Relaxed structures: MgSn2ZnO4

In MgSn2ZnO4, every Mg atom was replaced by Ca, Cu or Cd. Each began in the structure of MgSn2ZnO4, and the atoms and the lattice relaxed within its symmetry.

CdSn2ZnO4 (I4mm), held on the lattice of MgSn2ZnO4, relaxed in PBE+D3(BJ) (VASP):
{"group": "I4mm", "cell": {"a": 5.483, "c": 9.022}, "sites": [["Cd", "2a", 0, 0, 0.3799], ["O", "8c", 0.2469, 0.2469, 0.7559], ["Sn", "4b", 0, 0.5, 0.139], ["Zn", "2a", 0, 0, 0.8186]]}
